Zr2CrMnFe2 (Cmcm)

Zr2CrMnFe2 was built from Zr2CrMn3 (P63/mmc) by replacing 66.7% of the Mn by Ti in an ordered pattern, then replacing Ti by Fe.

How was it computed?
We optimised the atoms and lattice with plane-wave PBEsol, keeping the symmetry. For comparison we relaxed it with the machine-learned potential PET-OMat-S.

Computing times, on virtual CPUs of a shared AMD EPYC server
Method | k-points | One run
PBEsol | 7×7×4 | 1.8 min on 2 CPUs
r2SCAN | 7×7×4 | 2.4 min on 2 CPUs
PET-OMat-S | n/a | under 1 s on 1 CPU
One run is the wall time to compute the 12-atom cell from scratch, at fixed geometry with those k-points, plus any analysis of its bands, orbitals and charges, which differs between methods.

The formation energy's elemental references include antiferromagnetic fcc Mn. The density of states is a broadened average over interpolated bands, and can be 20% or more from the value at the Fermi level itself. Bulk Zr2CrMnFe2 was computed with parallel spins. At its relaxed geometry under PBEsol, the lower of two antiparallel starts ends within 15 meV per magnetic atom, so the true order is left open.

What does the calculation predict?
Property | PBEsol | PET-OMat-S
Formation energy (eV/atom) | −0.214 | −0.185
Spin moment per atom (μB) | 0.45 | n/a
Volume per atom (Å³) | 13.92 | 14.52
Bulk modulus (GPa) | 178 | 109
Density of states within 0.4 eV of E_F (states/eV per atom) | 1.16 | n/a
Shear modulus (GPa) | 62 | 46

It has no band gap in PBEsol. The hybrid HSE06 in a DFT program has no result, as its electronic state failed the program's own checks. The hybrid HISS in a DFT program has no result, as its electronic state failed the program's own checks.

What is known of its stability?
At 0 K, PBEsol finds no imaginary vibration at the zone centre.

Where are the atoms?
data_Zr2CrMnFe2
_symmetry_space_group_name_H-M 'Cmcm'
_symmetry_Int_Tables_number 63
_cell_length_a 4.972
_cell_length_b 8.609
_cell_length_c 7.804
_cell_angle_alpha 90
_cell_angle_beta 90
_cell_angle_gamma 90
loop_
_atom_site_label
_atom_site_fract_x
_atom_site_fract_y
_atom_site_fract_z
Cr1 0 0 0
Fe1 0.2468 0.4145 0.25
Mn1 0 0.1661 0.25
Zr1 0 0.6665 0.0608